Relaxed structures: Mg3GeO

In Mg3GeO, every Ge atom was replaced by Si or Sn. Each began in the structure of Mg3GeO, and the atoms and the lattice relaxed within its symmetry.

Mg3GeO (Pm-3m), relaxed in vdW-DF2 (VASP):
{"group": "Pm-3m", "cell": {"a": 4.281}, "sites": [["Ge", "1a", 0, 0, 0], ["Mg", "3c", 0, 0.5, 0.5], ["O", "1b", 0.5, 0.5, 0.5]]}

Mg3GeO (Pm-3m), relaxed in WC (Quantum ESPRESSO):
{"group": "Pm-3m", "cell": {"a": 4.22}, "sites": [["Ge", "1a", 0, 0, 0], ["Mg", "3c", 0, 0.5, 0.5], ["O", "1b", 0.5, 0.5, 0.5]]}

Mg3GeO (Pm-3m), relaxed in TPSS (VASP):
{"group": "Pm-3m", "cell": {"a": 4.233}, "sites": [["Ge", "1a", 0, 0, 0], ["Mg", "3c", 0, 0.5, 0.5], ["O", "1b", 0.5, 0.5, 0.5]]}

Mg3GeO (Pm-3m), relaxed in r2SCAN0 (our DFT code):
{"group": "Pm-3m", "cell": {"a": 4.169}, "sites": [["Ge", "1a", 0, 0, 0], ["Mg", "3c", 0, 0.5, 0.5], ["O", "1b", 0.5, 0.5, 0.5]]}

Mg3SiO (Pm-3m), relaxed in r2SCAN (our DFT code):
{"group": "Pm-3m", "cell": {"a": 4.184}, "sites": [["Mg", "3c", 0, 0.5, 0.5], ["O", "1b", 0.5, 0.5, 0.5], ["Si", "1a", 0, 0, 0]]}

Mg3SiO (Pm-3m), relaxed in vdW-DF2 (VASP):
{"group": "Pm-3m", "cell": {"a": 4.243}, "sites": [["Mg", "3c", 0, 0.5, 0.5], ["O", "1b", 0.5, 0.5, 0.5], ["Si", "1a", 0, 0, 0]]}

Mg3SiO (Pm-3m), relaxed in WC (Quantum ESPRESSO):
{"group": "Pm-3m", "cell": {"a": 4.207}, "sites": [["Mg", "3c", 0, 0.5, 0.5], ["O", "1b", 0.5, 0.5, 0.5], ["Si", "1a", 0, 0, 0]]}

Mg3SiO (Pm-3m), relaxed in TPSS (VASP):
{"group": "Pm-3m", "cell": {"a": 4.209}, "sites": [["Mg", "3c", 0, 0.5, 0.5], ["O", "1b", 0.5, 0.5, 0.5], ["Si", "1a", 0, 0, 0]]}

Mg3SiO (Pm-3m), relaxed in r2SCAN0 (our DFT code):
{"group": "Pm-3m", "cell": {"a": 4.157}, "sites": [["Mg", "3c", 0, 0.5, 0.5], ["O", "1b", 0.5, 0.5, 0.5], ["Si", "1a", 0, 0, 0]]}

Mg3SiO (Pm-3m), relaxed in HSE06 (VASP):
{"group": "Pm-3m", "cell": {"a": 4.179}, "sites": [["Mg", "3c", 0, 0.5, 0.5], ["O", "1b", 0.5, 0.5, 0.5], ["Si", "1a", 0, 0, 0]]}

Mg3SnO (Pm-3m), relaxed in vdW-DF2 (VASP):
{"group": "Pm-3m", "cell": {"a": 4.428}, "sites": [["Mg", "3c", 0, 0.5, 0.5], ["O", "1b", 0.5, 0.5, 0.5], ["Sn", "1a", 0, 0, 0]]}

Mg3SnO (Pm-3m), relaxed in WC (Quantum ESPRESSO):
{"group": "Pm-3m", "cell": {"a": 4.359}, "sites": [["Mg", "3c", 0, 0.5, 0.5], ["O", "1b", 0.5, 0.5, 0.5], ["Sn", "1a", 0, 0, 0]]}

Mg3SnO (Pm-3m), relaxed in TPSS (VASP):
{"group": "Pm-3m", "cell": {"a": 4.379}, "sites": [["Mg", "3c", 0, 0.5, 0.5], ["O", "1b", 0.5, 0.5, 0.5], ["Sn", "1a", 0, 0, 0]]}

Mg3SnO (Pm-3m), relaxed in HSE06 (VASP):
{"group": "Pm-3m", "cell": {"a": 4.34}, "sites": [["Mg", "3c", 0, 0.5, 0.5], ["O", "1b", 0.5, 0.5, 0.5], ["Sn", "1a", 0, 0, 0]]}

Mg3SnO (Pm-3m), held on the lattice of Mg3GeO, relaxed in r2SCAN (our DFT code):
{"group": "Pm-3m", "cell": {"a": 4.199}, "sites": [["Mg", "3c", 0, 0.5, 0.5], ["O", "1b", 0.5, 0.5, 0.5], ["Sn", "1a", 0, 0, 0]]}

Mg3SnO (Pm-3m), held on the lattice of Mg3GeO, relaxed in PBEsol (GPAW):
{"group": "Pm-3m", "cell": {"a": 4.21}, "sites": [["Mg", "3c", 0, 0.5, 0.5], ["O", "1b", 0.5, 0.5, 0.5], ["Sn", "1a", 0, 0, 0]]}

Mg3SnO (Pm-3m), held on the lattice of Mg3GeO, relaxed in vdW-DF2 (VASP):
{"group": "Pm-3m", "cell": {"a": 4.281}, "sites": [["Mg", "3c", 0, 0.5, 0.5], ["O", "1b", 0.5, 0.5, 0.5], ["Sn", "1a", 0, 0, 0]]}

Mg3SnO (Pm-3m), held on the lattice of Mg3GeO, relaxed in WC (Quantum ESPRESSO):
{"group": "Pm-3m", "cell": {"a": 4.22}, "sites": [["Mg", "3c", 0, 0.5, 0.5], ["O", "1b", 0.5, 0.5, 0.5], ["Sn", "1a", 0, 0, 0]]}

Mg3SnO (Pm-3m), held on the lattice of Mg3GeO, relaxed in TPSS (VASP):
{"group": "Pm-3m", "cell": {"a": 4.233}, "sites": [["Mg", "3c", 0, 0.5, 0.5], ["O", "1b", 0.5, 0.5, 0.5], ["Sn", "1a", 0, 0, 0]]}

Mg3SnO (Pm-3m), held on the lattice of Mg3GeO, relaxed in r2SCAN0 (our DFT code):
{"group": "Pm-3m", "cell": {"a": 4.169}, "sites": [["Mg", "3c", 0, 0.5, 0.5], ["O", "1b", 0.5, 0.5, 0.5], ["Sn", "1a", 0, 0, 0]]}

Mg3SnO (Pm-3m), held on the lattice of Mg3GeO, relaxed in HSE06 (VASP):
{"group": "Pm-3m", "cell": {"a": 4.198}, "sites": [["Mg", "3c", 0, 0.5, 0.5], ["O", "1b", 0.5, 0.5, 0.5], ["Sn", "1a", 0, 0, 0]]}
